Relaxed structures: Sr4Zn3Ga

One point defect at a time was put into Sr4Zn3Ga: Zn vacancy (site 1 of 3); Zn vacancy (site 3 of 3); Sr vacancy (next to 2 Ga and 5 Zn). The perfect cell has 32 atoms. Its lattice was held, and the atoms relaxed.

A neutral Zn vacancy (site 1 of 3) in Sr4Zn3Ga (Pmm2), 32-atom cell, relaxed in r2SCAN:
{"group": "Fmm2", "cell": {"a": 9.774, "b": 18.284, "c": 22.326}, "sites": [["Ga", "16e", 0.2482, 0.1247, 0.4551], ["Sr", "4a", 0, 0, 0.0022], ["Sr", "4a", 0, 0, 0.4992], ["Sr", "8b", 0.25, 0.25, 0.2522], ["Sr", "8c", 0, 0.1232, 0.3564], ["Sr", "8c", 0, 0.1256, 0.8594], ["Sr", "8c", 0, 0.2487, 0.4998], ["Sr", "8d", 0.2347, 0, 0.7494], ["Sr", "16e", 0.2483, 0.1271, 0.1053], ["Zn", "4a", 0, 0, 0.155], ["Zn", "8b", 0.25, 0.25, 0.405], ["Zn", "8c", 0, 0.1244, 0.2041], ["Zn", "8c", 0, 0.1305, 0.7073], ["Zn", "8c", 0, 0.2496, 0.1512], ["Zn", "8d", 0.2484, 0, 0.9049]]}

A neutral Zn vacancy (site 1 of 3) in Sr4Zn3Ga (Pmm2), 32-atom cell, relaxed in PBEsol:
{"group": "Fmm2", "cell": {"a": 9.56, "b": 18.011, "c": 22.302}, "sites": [["Ga", "16e", 0.2484, 0.1247, 0.5439], ["Sr", "4a", 0, 0, 0.5009], ["Sr", "4a", 0, 0, 0.9982], ["Sr", "8b", 0.25, 0.25, 0.2482], ["Sr", "8c", 0, 0.1236, 0.6434], ["Sr", "8c", 0, 0.1256, 0.141], ["Sr", "8c", 0, 0.2491, 0.4999], ["Sr", "8d", 0.2376, 0, 0.25], ["Sr", "16e", 0.2484, 0.1266, 0.8944], ["Zn", "4a", 0, 0, 0.8463], ["Zn", "8b", 0.25, 0.25, 0.0965], ["Zn", "8c", 0, 0.1248, 0.7945], ["Zn", "8c", 0, 0.1282, 0.2924], ["Zn", "8c", 0, 0.2499, 0.3496], ["Zn", "8d", 0.2484, 0, 0.0965]]}

A neutral Zn vacancy (site 3 of 3) in Sr4Zn3Ga (Pmm2), 32-atom cell, relaxed in r2SCAN:
{"group": "Fmm2", "cell": {"a": 9.774, "b": 18.284, "c": 22.326}, "sites": [["Ga", "8b", 0.25, 0.25, 0.0794], ["Ga", "8d", 0.2481, 0, 0.5798], ["Sr", "4a", 0, 0, 0.4813], ["Sr", "4a", 0, 0, 0.9843], ["Sr", "8b", 0.25, 0.25, 0.2298], ["Sr", "8c", 0, 0.1232, 0.1266], ["Sr", "8c", 0, 0.1253, 0.6238], ["Sr", "8c", 0, 0.2489, 0.9833], ["Sr", "8d", 0.2362, 0, 0.7323], ["Sr", "16e", 0.2481, 0.1271, 0.3766], ["Zn", "4a", 0, 0, 0.3283], ["Zn", "8c", 0, 0.1243, 0.2787], ["Zn", "8c", 0, 0.1304, 0.7759], ["Zn", "8c", 0, 0.2495, 0.3313], ["Zn", "16e", 0.2484, 0.1249, 0.0295]]}

A neutral Zn vacancy (site 3 of 3) in Sr4Zn3Ga (Pmm2), 32-atom cell, relaxed in PBEsol:
{"group": "Fmm2", "cell": {"a": 9.56, "b": 18.011, "c": 22.302}, "sites": [["Ga", "8b", 0.25, 0.25, 0.4194], ["Ga", "8d", 0.2481, 0, 0.4191], ["Sr", "4a", 0, 0, 0.0156], ["Sr", "4a", 0, 0, 0.5183], ["Sr", "8b", 0.25, 0.25, 0.2696], ["Sr", "8c", 0, 0.1237, 0.8736], ["Sr", "8c", 0, 0.1253, 0.3756], ["Sr", "8c", 0, 0.2492, 0.0168], ["Sr", "8d", 0.2389, 0, 0.2681], ["Sr", "16e", 0.2482, 0.1267, 0.6235], ["Zn", "4a", 0, 0, 0.6705], ["Zn", "8c", 0, 0.1247, 0.7227], ["Zn", "8c", 0, 0.128, 0.2243], ["Zn", "8c", 0, 0.2499, 0.1677], ["Zn", "16e", 0.2488, 0.1249, 0.9719]]}

A neutral Sr vacancy (next to 2 Ga and 5 Zn) in Sr4Zn3Ga (Pmm2), 32-atom cell, relaxed in r2SCAN:
{"group": "Fmm2", "cell": {"a": 9.774, "b": 18.284, "c": 22.326}, "sites": [["Ga", "8b", 0.25, 0.25, 0.0802], ["Ga", "8d", 0.2431, 0, 0.0747], ["Sr", "4a", 0, 0, 0.4829], ["Sr", "8b", 0.25, 0.25, 0.2327], ["Sr", "8c", 0, 0.1223, 0.1188], ["Sr", "8c", 0, 0.1264, 0.6277], ["Sr", "8c", 0, 0.2459, 0.482], ["Sr", "8d", 0.24, 0, 0.2281], ["Sr", "16e", 0.239, 0.119, 0.8803], ["Zn", "4a", 0, 0, 0.3317], ["Zn", "4a", 0, 0, 0.8169], ["Zn", "8c", 0, 0.1253, 0.282], ["Zn", "8c", 0, 0.127, 0.7769], ["Zn", "8c", 0, 0.2498, 0.8318], ["Zn", "16e", 0.2372, 0.1258, 0.5311]]}

A neutral Sr vacancy (next to 2 Ga and 5 Zn) in Sr4Zn3Ga (Pmm2), 32-atom cell, relaxed in PBEsol:
{"group": "Fmm2", "cell": {"a": 9.56, "b": 18.011, "c": 22.302}, "sites": [["Ga", "8b", 0.25, 0.25, 0.4183], ["Ga", "8d", 0.242, 0, 0.9247], ["Sr", "4a", 0, 0, 0.5173], ["Sr", "8b", 0.25, 0.25, 0.2675], ["Sr", "8c", 0, 0.1234, 0.8793], ["Sr", "8c", 0, 0.1262, 0.3732], ["Sr", "8c", 0, 0.2471, 0.5174], ["Sr", "8d", 0.2421, 0, 0.7714], ["Sr", "16e", 0.2398, 0.1197, 0.1201], ["Zn", "4a", 0, 0, 0.1799], ["Zn", "4a", 0, 0, 0.6674], ["Zn", "8c", 0, 0.1251, 0.72], ["Zn", "8c", 0, 0.1271, 0.2242], ["Zn", "8c", 0, 0.2495, 0.6669], ["Zn", "16e", 0.2398, 0.126, 0.4705]]}
